Computed properties of Hf4PtPd3Ge4 (Pm)

This crystal was modelled from Hf4PtPd3Si4 (Pm; itself made from HfPdSi by substitution) by replacing Si by Ge.

PBE: plane-wave DFT (VASP), gave the structure
PET-MAD-S 1.6: machine-learned potential, relaxed for itself

Computing times, on virtual CPUs of a shared server
Method | k-points | One run
PBE (VASP) | 4×6×3 | 3.4 min on 6 CPUs
HSE06 (VASP) | 2×4×2 | 7.9 min on 16 CPUs
PET-MAD-S 1.6 | n/a | under 1 s on 1 CPU
One run is the wall time to compute the 12-atom cell from scratch, at fixed geometry with those k-points, plus any analysis of its bands, orbitals and charges, which differs between methods.

The crystal is monoclinic (Pm). Its primitive cell in fractional coordinates:
a, b, c = 6.669, 3.968, 7.734 Å; α, β, γ = 90°, 90.21°, 90°
Ge 0.7508 0 0.8771
Ge 0.2496 0.5 0.1208
Ge 0.2513 0 0.6252
Ge 0.7493 0.5 0.3758
Pd 0.8579 0 0.562
Pd 0.6408 0.5 0.0619
Pd 0.3586 0 0.9388
Hf 0.4671 0 0.318
Hf 0.532 0.5 0.6827
Hf 0.97 0 0.1858
Hf 0.0296 0.5 0.8146
Pt 0.1431 0.5 0.4372

Property | Method and value
Formation energy (eV/atom) | PBE gives −0.842, PET-MAD-S 1.6 gives −0.885
Volume per atom (Å³) | PBE gives 17.05, PET-MAD-S 1.6 gives 16.72
Bulk modulus (GPa) | PET-MAD-S 1.6 gives 158

It has no band gap in PBE.

At 0 K, PET-MAD-S 1.6 finds no imaginary vibration in a supercell of 48 atoms.